Relaxed structures: ZnSe

Biaxial strain was applied to ZnSe in the (10-10) plane. Positive strain is tensile. The atoms and the rest of the lattice relaxed, so that the only stress is the imposed one.

ZnSe (P63mc), -2.4% biaxial strain in the (10-10) plane, relaxed in PBE (VASP):
{"group": "Cmc2_1", "cell": {"a": 3.953, "b": 7.155, "c": 6.492}, "sites": [["Se", "4a", 0, 0.34, 0.6235], ["Zn", "4a", 0, 0.3318, 0.0015]]}

ZnSe (P63mc), -1.2% biaxial strain in the (10-10) plane, relaxed in PBE (VASP):
{"group": "Cmc2_1", "cell": {"a": 4.002, "b": 7.083, "c": 6.572}, "sites": [["Se", "4a", 0, 0.3366, 0.6245], ["Zn", "4a", 0, 0.3326, 0.0005]]}

ZnSe (P63mc), +1.2% biaxial strain in the (10-10) plane, relaxed in PBE (VASP):
{"group": "Cmc2_1", "cell": {"a": 4.099, "b": 6.951, "c": 6.732}, "sites": [["Se", "4a", 0, 0.3304, 0.8739], ["Zn", "4a", 0, 0.3338, 0.5011]]}

ZnSe (P63mc), +2.4% biaxial strain in the (10-10) plane, relaxed in PBE (VASP):
{"group": "Cmc2_1", "cell": {"a": 4.147, "b": 6.892, "c": 6.811}, "sites": [["Se", "4a", 0, 0.3277, 0.8733], ["Zn", "4a", 0, 0.3342, 0.5017]]}

ZnSe (P63mc), +2.4% biaxial strain in the (10-10) plane, other dimensions held, relaxed in PBE (VASP):
{"group": "Cmc2_1", "cell": {"a": 4.147, "b": 7.015, "c": 6.811}, "sites": [["Se", "4a", 0, 0.3303, 0.874], ["Zn", "4a", 0, 0.3339, 0.501]]}
